Relaxed structures: WAu3

A uniaxial stress strained WAu3 along [010]. Positive strain is tensile. Indices refer to the conventional cell of the ordered crystal (Pmmn). On the hexagonal axes of the simpler crystal in which Au and W aren't told apart, [010] is of the type <11-20>. The atoms and the rest of the lattice relaxed, so that the only stress is the imposed one.

WAu3 (Pmmn), relaxed in AM05 (VASP):
{"group": "Pmmn", "origin": 2, "cell": {"a": 4.614, "b": 5.92, "c": 4.79}, "sites": [["Au", "2b", 0.25, 0.75, 0.1514], ["Au", "4e", 0.25, 0.0025, 0.6705], ["W", "2a", 0.25, 0.25, 0.1773]]}

WAu3 (Pmmn), relaxed in OFR2 (VASP):
{"group": "Pmmn", "origin": 2, "cell": {"a": 4.638, "b": 5.968, "c": 4.808}, "sites": [["Au", "2b", 0.25, 0.75, 0.1478], ["Au", "4e", 0.25, 0.0033, 0.6697], ["W", "2a", 0.25, 0.25, 0.1785]]}

WAu3 (Pmmn), relaxed in HSE12 (our DFT code):
{"group": "Pmmn", "origin": 2, "cell": {"a": 4.653, "b": 6.02, "c": 4.779}, "sites": [["Au", "2b", 0.25, 0.75, 0.1504], ["Au", "4e", 0.25, 0.0046, 0.6735], ["W", "2a", 0.25, 0.25, 0.1835]]}

WAu3 (Pmmn), relaxed in BLYP (SIESTA):
{"group": "Pmmn", "origin": 2, "cell": {"a": 4.788, "b": 6.12, "c": 4.981}, "sites": [["Au", "2b", 0.25, 0.75, 0.1522], ["Au", "4e", 0.25, 0.0024, 0.6701], ["W", "2a", 0.25, 0.25, 0.1761]]}

WAu3 (Pmmn), -0.75% uniaxial strain along [010], relaxed in r2SCAN (our DFT code):
{"group": "Pmmn", "origin": 2, "cell": {"a": 4.67, "b": 5.961, "c": 4.845}, "sites": [["Au", "2b", 0.25, 0.75, 0.1454], ["Au", "4e", 0.25, 0.0036, 0.6685], ["W", "2a", 0.25, 0.25, 0.1778]]}

WAu3 (Pmmn), -0.75% uniaxial strain along [010], relaxed in PBEsol (our DFT code):
{"group": "Pmmn", "origin": 2, "cell": {"a": 4.641, "b": 5.903, "c": 4.82}, "sites": [["Au", "2b", 0.25, 0.75, 0.1499], ["Au", "4e", 0.25, 0.0023, 0.6694], ["W", "2a", 0.25, 0.25, 0.1765]]}

WAu3 (Pmmn), -0.75% uniaxial strain along [010], relaxed in OFR2 (VASP):
{"group": "Pmmn", "origin": 2, "cell": {"a": 4.647, "b": 5.923, "c": 4.825}, "sites": [["Au", "2b", 0.25, 0.75, 0.1473], ["Au", "4e", 0.25, 0.003, 0.6688], ["W", "2a", 0.25, 0.25, 0.1772]]}

WAu3 (Pmmn), -0.75% uniaxial strain along [010], relaxed in HSE06 (our DFT code):
{"group": "Pmmn", "origin": 2, "cell": {"a": 4.664, "b": 5.964, "c": 4.816}, "sites": [["Au", "2b", 0.25, 0.75, 0.1491], ["Au", "4e", 0.25, 0.0035, 0.6708], ["W", "2a", 0.25, 0.25, 0.1791]]}

WAu3 (Pmmn), -0.75% uniaxial strain along [010], relaxed in HSE12 (our DFT code):
{"group": "Pmmn", "origin": 2, "cell": {"a": 4.66, "b": 5.977, "c": 4.798}, "sites": [["Au", "2b", 0.25, 0.75, 0.15], ["Au", "4e", 0.25, 0.0041, 0.6722], ["W", "2a", 0.25, 0.25, 0.1814]]}

WAu3 (Pmmn), -0.75% uniaxial strain along [010], relaxed in BLYP (SIESTA):
{"group": "Pmmn", "origin": 2, "cell": {"a": 4.797, "b": 6.074, "c": 4.999}, "sites": [["Au", "2b", 0.25, 0.75, 0.1514], ["Au", "4e", 0.25, 0.0022, 0.6692], ["W", "2a", 0.25, 0.25, 0.1747]]}

WAu3 (Pmmn), +0.75% uniaxial strain along [010], relaxed in r2SCAN (our DFT code):
{"group": "Pmmn", "origin": 2, "cell": {"a": 4.65, "b": 6.051, "c": 4.812}, "sites": [["Au", "2b", 0.25, 0.75, 0.1464], ["Au", "4e", 0.25, 0.0044, 0.6704], ["W", "2a", 0.25, 0.25, 0.1809]]}

WAu3 (Pmmn), +0.75% uniaxial strain along [010], relaxed in PBEsol (our DFT code):
{"group": "Pmmn", "origin": 2, "cell": {"a": 4.625, "b": 5.992, "c": 4.788}, "sites": [["Au", "2b", 0.25, 0.75, 0.1509], ["Au", "4e", 0.25, 0.003, 0.6709], ["W", "2a", 0.25, 0.25, 0.1788]]}

WAu3 (Pmmn), +0.75% uniaxial strain along [010], relaxed in OFR2 (VASP):
{"group": "Pmmn", "origin": 2, "cell": {"a": 4.629, "b": 6.012, "c": 4.792}, "sites": [["Au", "2b", 0.25, 0.75, 0.1485], ["Au", "4e", 0.25, 0.0037, 0.6707], ["W", "2a", 0.25, 0.25, 0.18]]}

WAu3 (Pmmn), +0.75% uniaxial strain along [010], relaxed in HSE06 (our DFT code):
{"group": "Pmmn", "origin": 2, "cell": {"a": 4.647, "b": 6.054, "c": 4.781}, "sites": [["Au", "2b", 0.25, 0.75, 0.1504], ["Au", "4e", 0.25, 0.0044, 0.6732], ["W", "2a", 0.25, 0.25, 0.1831]]}

WAu3 (Pmmn), +0.75% uniaxial strain along [010], relaxed in HSE12 (our DFT code):
{"group": "Pmmn", "origin": 2, "cell": {"a": 4.646, "b": 6.067, "c": 4.76}, "sites": [["Au", "2b", 0.25, 0.75, 0.1504], ["Au", "4e", 0.25, 0.0054, 0.6754], ["W", "2a", 0.25, 0.25, 0.1882]]}

WAu3 (Pmmn), +0.75% uniaxial strain along [010], relaxed in BLYP (SIESTA):
{"group": "Pmmn", "origin": 2, "cell": {"a": 4.78, "b": 6.166, "c": 4.961}, "sites": [["Au", "2b", 0.25, 0.75, 0.1537], ["Au", "4e", 0.25, 0.0025, 0.6715], ["W", "2a", 0.25, 0.25, 0.1775]]}

WAu3 (Pmmn), +1.5% uniaxial strain along [010], relaxed in r2SCAN (our DFT code):
{"group": "Pmmn", "origin": 2, "cell": {"a": 4.643, "b": 6.096, "c": 4.795}, "sites": [["Au", "2b", 0.25, 0.75, 0.1467], ["Au", "4e", 0.25, 0.0049, 0.6712], ["W", "2a", 0.25, 0.25, 0.1822]]}

WAu3 (Pmmn), +1.5% uniaxial strain along [010], relaxed in PBEsol (our DFT code):
{"group": "Pmmn", "origin": 2, "cell": {"a": 4.614, "b": 6.037, "c": 4.771}, "sites": [["Au", "2b", 0.25, 0.75, 0.1519], ["Au", "4e", 0.25, 0.0033, 0.6722], ["W", "2a", 0.25, 0.25, 0.1804]]}

WAu3 (Pmmn), +1.5% uniaxial strain along [010], relaxed in AM05 (VASP):
{"group": "Pmmn", "origin": 2, "cell": {"a": 4.598, "b": 6.008, "c": 4.758}, "sites": [["Au", "2b", 0.25, 0.75, 0.1528], ["Au", "4e", 0.25, 0.0031, 0.6724], ["W", "2a", 0.25, 0.25, 0.1799]]}

WAu3 (Pmmn), +1.5% uniaxial strain along [010], relaxed in OFR2 (VASP):
{"group": "Pmmn", "origin": 2, "cell": {"a": 4.62, "b": 6.057, "c": 4.775}, "sites": [["Au", "2b", 0.25, 0.75, 0.1489], ["Au", "4e", 0.25, 0.0041, 0.6716], ["W", "2a", 0.25, 0.25, 0.1814]]}

WAu3 (Pmmn), +1.5% uniaxial strain along [010], relaxed in HSE06 (our DFT code):
{"group": "Pmmn", "origin": 2, "cell": {"a": 4.638, "b": 6.099, "c": 4.764}, "sites": [["Au", "2b", 0.25, 0.75, 0.1508], ["Au", "4e", 0.25, 0.0049, 0.6745], ["W", "2a", 0.25, 0.25, 0.1854]]}

WAu3 (Pmmn), +1.5% uniaxial strain along [010], relaxed in HSE12 (our DFT code):
{"group": "Pmmn", "origin": 2, "cell": {"a": 4.637, "b": 6.112, "c": 4.742}, "sites": [["Au", "2b", 0.25, 0.75, 0.1512], ["Au", "4e", 0.25, 0.0059, 0.6771], ["W", "2a", 0.25, 0.25, 0.1911]]}

WAu3 (Pmmn), +1.5% uniaxial strain along [010], relaxed in BLYP (SIESTA):
{"group": "Pmmn", "origin": 2, "cell": {"a": 4.771, "b": 6.212, "c": 4.944}, "sites": [["Au", "2b", 0.25, 0.75, 0.1543], ["Au", "4e", 0.25, 0.0029, 0.6725], ["W", "2a", 0.25, 0.25, 0.179]]}

WAu3 (Pmmn), +1.5% uniaxial strain along [010], other dimensions held, relaxed in r2SCAN (our DFT code):
{"group": "Pmmn", "origin": 2, "cell": {"a": 4.66, "b": 6.096, "c": 4.828}, "sites": [["Au", "2b", 0.25, 0.75, 0.1437], ["Au", "4e", 0.25, 0.0053, 0.6701], ["W", "2a", 0.25, 0.25, 0.1821]]}

WAu3 (Pmmn), +1.5% uniaxial strain along [010], other dimensions held, relaxed in PBEsol (our DFT code):
{"group": "Pmmn", "origin": 2, "cell": {"a": 4.632, "b": 6.037, "c": 4.804}, "sites": [["Au", "2b", 0.25, 0.75, 0.1491], ["Au", "4e", 0.25, 0.0036, 0.671], ["W", "2a", 0.25, 0.25, 0.1799]]}

WAu3 (Pmmn), +1.5% uniaxial strain along [010], other dimensions held, relaxed in OFR2 (VASP):
{"group": "Pmmn", "origin": 2, "cell": {"a": 4.638, "b": 6.057, "c": 4.808}, "sites": [["Au", "2b", 0.25, 0.75, 0.1459], ["Au", "4e", 0.25, 0.0045, 0.6704], ["W", "2a", 0.25, 0.25, 0.1812]]}

WAu3 (Pmmn), +1.5% uniaxial strain along [010], other dimensions held, relaxed in HSE06 (our DFT code):
{"group": "Pmmn", "origin": 2, "cell": {"a": 4.656, "b": 6.099, "c": 4.8}, "sites": [["Au", "2b", 0.25, 0.75, 0.1478], ["Au", "4e", 0.25, 0.0053, 0.6731], ["W", "2a", 0.25, 0.25, 0.1846]]}

WAu3 (Pmmn), +1.5% uniaxial strain along [010], other dimensions held, relaxed in HSE12 (our DFT code):
{"group": "Pmmn", "origin": 2, "cell": {"a": 4.652, "b": 6.112, "c": 4.781}, "sites": [["Au", "2b", 0.25, 0.75, 0.1479], ["Au", "4e", 0.25, 0.0063, 0.6756], ["W", "2a", 0.25, 0.25, 0.1904]]}

WAu3 (Pmmn), +1.5% uniaxial strain along [010], other dimensions held, relaxed in BLYP (SIESTA):
{"group": "Pmmn", "origin": 2, "cell": {"a": 4.788, "b": 6.212, "c": 4.98}, "sites": [["Au", "2b", 0.25, 0.75, 0.1523], ["Au", "4e", 0.25, 0.0029, 0.6714], ["W", "2a", 0.25, 0.25, 0.1782]]}
